Relaxed structures: GaS

One point defect at a time was put into GaS: Ga vacancy; Ga interstitial. The perfect cell has 32 atoms. Its lattice was held, and the atoms relaxed.

A neutral Ga interstitial in GaS (P63/mmc), 32-atom cell, relaxed in PBE+D3(BJ) (GPAW):
{"group": "P-3m1", "cell": {"a": 7.212, "c": 15.455}, "sites": [["Ga", "1b", 0, 0, 0.5], ["Ga", "2d", "1/3", "2/3", 0.6831], ["Ga", "2d", "1/3", "2/3", 0.8405], ["Ga", "6i", 0.1677, 0.3354, 0.1628], ["Ga", "6i", 0.1703, 0.3407, 0.3209], ["S", "2d", "1/3", "2/3", 0.0914], ["S", "2d", "1/3", "2/3", 0.3976], ["S", "6i", 0.1655, 0.3311, 0.908], ["S", "6i", 0.1678, 0.3356, 0.6085]]}
